Relaxed structures: MgTe

The crystal structure of MgTe was changed from zinc blende to wurtzite or R3m. The composition was held, and the atoms and the lattice relaxed within each structure's symmetry.

MgTe (F-43m), relaxed in PBEsol+D3(BJ) (SIESTA):
{"group": "F-43m", "cell": {"a": 6.402}, "sites": [["Mg", "4a", 0, 0, 0], ["Te", "4c", 0.25, 0.25, 0.25]]}

MgTe (P63mc), relaxed in PBEsol+D3(BJ) (SIESTA):
{"group": "P6_3mc", "cell": {"a": 4.535, "c": 7.366}, "sites": [["Mg", "2b", "1/3", "2/3", 0.9965], ["Te", "2b", "1/3", "2/3", 0.3735]]}

MgTe (R3m), relaxed in PBEsol+D3(BJ) (SIESTA):
{"group": "R3m", "cell": {"a": 4.533, "c": 33.171}, "sites": [["Mg", "3a", 0, 0, 0], ["Mg", "3a", 0, 0, 0.5556], ["Mg", "3a", 0, 0, 0.778], ["Te", "3a", 0, 0, 0.472], ["Te", "3a", 0, 0, 0.6943], ["Te", "3a", 0, 0, 0.9164]]}
